Pb2CoWO6 (Fm-3m)

Pb2CoWO6 was built from Ba2CoWO6 (Fm-3m) by replacing Ba by Pb.

How was it computed?
We optimised the atoms and lattice with plane-wave r2SCAN in VASP, keeping the symmetry. For comparison we relaxed it with PBEsol (VASP) and the machine-learned potential PET-OMat-S.

Computing times, on virtual CPUs of a shared Intel Xeon server
Method | k-points | One run
r2SCAN (VASP) | 7×7×7 | not given
r2SCAN (GPAW) | 7×7×7 | 4.4 min on 8 CPUs
PBEsol (VASP) | 7×7×7 | not given
TPSS (VASP) | 7×7×7 | not given
HSE06 (VASP) | 4×4×4 | not given
PET-OMat-S | n/a | under 1 s on 1 CPU
One run is the wall time to compute the 10-atom cell from scratch, at fixed geometry with those k-points, plus any analysis of its bands, orbitals and charges, which differs between methods.

A machine-learned potential finds that this structure, once disturbed, distorts and gains at least 12 meV per atom. The density of states is a broadened average over interpolated bands, and can be 20% or more from the value at the Fermi level itself. Bulk Pb2CoWO6 was computed with parallel spins. At its relaxed geometry under PBEsol, one antiparallel start ends about 100 meV per magnetic atom higher, and no other order was tried.

Where are the atoms?
The crystal is cubic (Fm-3m). Its primitive cell in POSCAR format:
Pb2CoWO6
1.0
0 3.9802 3.9802
3.9802 0 3.9802
3.9802 3.9802 0
O Co Pb W
6 1 2 1
Direct
0.7425 0.2575 0.2575
0.2575 0.7425 0.2575
0.2575 0.7425 0.7425
0.7425 0.2575 0.7425
0.2575 0.2575 0.7425
0.7425 0.7425 0.2575
0 0 0
0.25 0.25 0.25
0.75 0.75 0.75
0.5 0.5 0.5

What does the calculation predict?
Property | r2SCAN | PBEsol | PET-OMat-S
Formation energy (eV/atom) | −1.689 | −1.520 | n/a
Spin moment per atom (μB) | 0.30 | 0.30 | n/a
Volume per atom (Å³) | 12.61 | 12.38 | 13.21
Bulk modulus (GPa) | n/a | n/a | 139
Density of states at E_F (states/eV per atom) | 0.47 | 0.44 | n/a

It has no band gap in r2SCAN, and the states at the Fermi level are mainly Co d.

What is known of its stability?
At 0 K, PET-OMat-S finds it unstable, with imaginary vibration at the zone centre (down to 122i cm⁻¹).